Computed properties of InAl5P2As4 (Pmm2)

The starting structure is that of AlAs (F-43m), with 1/6 of the Al replaced by In and 1/3 of the As replaced by P in one ordered arrangement.

Method
PBEsol: plane-wave DFT (GPAW), gave the structure
G0W0@PBE: many-body GW (VASP), at the PBEsol geometry
PET-OMat-S: machine-learned potential, relaxed for itself

Computing times, on virtual CPUs of a shared server
Method | k-points | One run
PBEsol (GPAW) | 7×7×2 | 4.8 min on 4 CPUs
r2SCAN (VASP) | 7×7×2 | not given
HSE06@PBE (GPAW) | 4×4×1 | 2.6 min on 2 CPUs
G0W0@PBE (VASP) | 3×3×1 | not given
PET-OMat-S | n/a | under 1 s on 1 CPU
One run is the wall time to compute the 12-atom cell from scratch, at fixed geometry with those k-points, plus any analysis of its bands, orbitals and charges, which differs between methods.

The G0W0@PBE k-mesh misses a band edge, which was reached by a step of 0.68 eV along the PBEsol bands. The formation energy's elemental references include orthorhombic P.

Structure
{"space_group": "Pmm2 (No. 25)", "abc_angstrom": [4.011, 4.019, 17.028], "angles": [90, 90, 90], "sites": [["Al", "1a", 0, 0, 0.0016], ["Al", "1d", 0.5, 0.5, 0.1684], ["Al", "1a", 0, 0, 0.3355], ["Al", "1d", 0.5, 0.5, 0.5022], ["Al", "1a", 0, 0, 0.6573], ["P", "1c", 0.5, 0, 0.5796], ["P", "1c", 0.5, 0, 0.9254], ["As", "1b", 0, 0.5, 0.0849], ["As", "1c", 0.5, 0, 0.2519], ["As", "1b", 0, 0.5, 0.4188], ["As", "1b", 0, 0.5, 0.7392], ["In", "1d", 0.5, 0.5, 0.8353]]}

Properties
Property | PBEsol | G0W0@PBE | PET-OMat-S
Band gap (eV) | 1.14 | 1.81 | n/a
Formation energy (eV/atom) | −0.421 | n/a | −0.464
Volume per atom (Å³) | 22.88 | n/a | 23.49
Bulk modulus (GPa) | n/a | n/a | 68

In PBEsol the gap is indirect; the valence edge is mainly As p; the conduction edge is mainly Al p and As s.

Stability
At 0 K, PET-OMat-S finds no imaginary vibration in a supercell of 48 atoms.